Relaxed structures: Al7Te10

Biaxial strain was applied to Al7Te10 in the (10-10) plane. Positive strain is tensile. The atoms and the rest of the lattice relaxed, so that the only stress is the imposed one.

Al7Te10 (R32), -1% biaxial strain in the (10-10) plane, relaxed in PBEsol (VASP):
{"group": "C2", "cell": {"a": 14.46, "b": 14.263, "c": 10.247, "beta": 90.11}, "sites": [["Al", "4c", 0.0432, 0.2979, 0.1652], ["Al", "4c", 0.0452, 0.7904, 0.6579], ["Al", "4c", 0.0723, 0.4994, 0.572], ["Al", "4c", 0.1323, 0.9827, 0.4224], ["Al", "4c", 0.2129, 0.3634, 0.8861], ["Al", "4c", 0.2317, 0.6541, 0.8495], ["Al", "4c", 0.2463, 0.4137, 0.2547], ["Te", "2a", 0, 0.1704, 0], ["Te", "2b", 0, 0.0901, 0.5], ["Te", "4c", 0.0598, 0.6226, 0.7668], ["Te", "4c", 0.0866, 0.9159, 0.8271], ["Te", "4c", 0.1015, 0.3329, 0.6834], ["Te", "4c", 0.1203, 0.4542, 0.0719], ["Te", "4c", 0.1298, 0.7965, 0.4267], ["Te", "4c", 0.1659, 0.9991, 0.1669], ["Te", "4c", 0.1771, 0.2496, 0.3325], ["Te", "4c", 0.2061, 0.704, 0.0881], ["Te", "4c", 0.2243, 0.5433, 0.4376]]}

Al7Te10 (R32), -0.5% biaxial strain in the (10-10) plane, relaxed in PBEsol (VASP):
{"group": "C2", "cell": {"a": 14.498, "b": 14.335, "c": 10.239, "beta": 90.32}, "sites": [["Al", "4c", 0.0434, 0.702, 0.8347], ["Al", "4c", 0.0449, 0.2098, 0.3419], ["Al", "4c", 0.0721, 0.5003, 0.428], ["Al", "4c", 0.1325, 0.0179, 0.5772], ["Al", "4c", 0.2129, 0.6363, 0.114], ["Al", "4c", 0.2315, 0.3457, 0.1508], ["Al", "4c", 0.2464, 0.5872, 0.7453], ["Te", "2a", 0, 0.8286, 0], ["Te", "2b", 0, 0.911, 0.5], ["Te", "4c", 0.0602, 0.377, 0.2333], ["Te", "4c", 0.0864, 0.0852, 0.1727], ["Te", "4c", 0.1017, 0.6659, 0.3163], ["Te", "4c", 0.1207, 0.5461, 0.927], ["Te", "4c", 0.1295, 0.2034, 0.574], ["Te", "4c", 0.1666, 0.0004, 0.8329], ["Te", "4c", 0.1764, 0.7504, 0.6675], ["Te", "4c", 0.206, 0.295, 0.912], ["Te", "4c", 0.2248, 0.4577, 0.5626]]}

Al7Te10 (R32), +0.5% biaxial strain in the (10-10) plane, relaxed in PBEsol (VASP):
{"group": "C2", "cell": {"a": 14.578, "b": 14.479, "c": 10.229, "beta": 91.14}, "sites": [["Al", "4c", 0.0437, 0.7016, 0.8345], ["Al", "4c", 0.0444, 0.2103, 0.3416], ["Al", "4c", 0.0719, 0.4996, 0.428], ["Al", "4c", 0.1328, 0.0192, 0.5767], ["Al", "4c", 0.2129, 0.6356, 0.1142], ["Al", "4c", 0.2314, 0.3453, 0.1514], ["Al", "4c", 0.2465, 0.5891, 0.7453], ["Te", "2a", 0, 0.8264, 0], ["Te", "2b", 0, 0.9133, 0.5], ["Te", "4c", 0.0611, 0.3761, 0.2335], ["Te", "4c", 0.0861, 0.0873, 0.1723], ["Te", "4c", 0.1021, 0.6635, 0.3155], ["Te", "4c", 0.1215, 0.5466, 0.9248], ["Te", "4c", 0.129, 0.2032, 0.5756], ["Te", "4c", 0.1679, 0.9996, 0.8326], ["Te", "4c", 0.1748, 0.7504, 0.6674], ["Te", "4c", 0.2062, 0.2929, 0.9122], ["Te", "4c", 0.2259, 0.4598, 0.563]]}

Al7Te10 (R32), +1% biaxial strain in the (10-10) plane, relaxed in PBEsol (VASP):
{"group": "C2", "cell": {"a": 14.619, "b": 14.551, "c": 10.225, "beta": 91.54}, "sites": [["Al", "4c", 0.0438, 0.7013, 0.8344], ["Al", "4c", 0.0443, 0.2105, 0.3415], ["Al", "4c", 0.0718, 0.4993, 0.428], ["Al", "4c", 0.1329, 0.0198, 0.5764], ["Al", "4c", 0.2128, 0.6353, 0.1142], ["Al", "4c", 0.2313, 0.3451, 0.1518], ["Al", "4c", 0.2465, 0.5901, 0.7452], ["Te", "2a", 0, 0.8252, 0], ["Te", "2b", 0, 0.9145, 0.5], ["Te", "4c", 0.0616, 0.3756, 0.2337], ["Te", "4c", 0.0861, 0.0884, 0.1722], ["Te", "4c", 0.1023, 0.6623, 0.3151], ["Te", "4c", 0.1219, 0.5468, 0.9236], ["Te", "4c", 0.1286, 0.2031, 0.5765], ["Te", "4c", 0.1686, 0.9993, 0.8325], ["Te", "4c", 0.1739, 0.7504, 0.6673], ["Te", "4c", 0.2064, 0.2919, 0.9124], ["Te", "4c", 0.2264, 0.4609, 0.5631]]}

Al7Te10 (R32), +1% biaxial strain in the (10-10) plane, other dimensions held, relaxed in PBEsol (VASP):
{"group": "C2", "cell": {"a": 14.636, "b": 14.551, "c": 10.269, "beta": 91.27}, "sites": [["Al", "4c", 0.0438, 0.7007, 0.8348], ["Al", "4c", 0.0449, 0.2105, 0.3425], ["Al", "4c", 0.0719, 0.4996, 0.428], ["Al", "4c", 0.1328, 0.0201, 0.5771], ["Al", "4c", 0.2128, 0.635, 0.1133], ["Al", "4c", 0.2319, 0.345, 0.1522], ["Al", "4c", 0.2462, 0.59, 0.7446], ["Te", "2a", 0, 0.8245, 0], ["Te", "2b", 0, 0.9152, 0.5], ["Te", "4c", 0.0624, 0.3756, 0.2349], ["Te", "4c", 0.0868, 0.0884, 0.1738], ["Te", "4c", 0.1021, 0.6622, 0.3139], ["Te", "4c", 0.1222, 0.5464, 0.9237], ["Te", "4c", 0.1283, 0.2034, 0.5766], ["Te", "4c", 0.1684, 0.9995, 0.8322], ["Te", "4c", 0.1737, 0.7504, 0.6678], ["Te", "4c", 0.2069, 0.2919, 0.9139], ["Te", "4c", 0.2262, 0.4615, 0.5623]]}
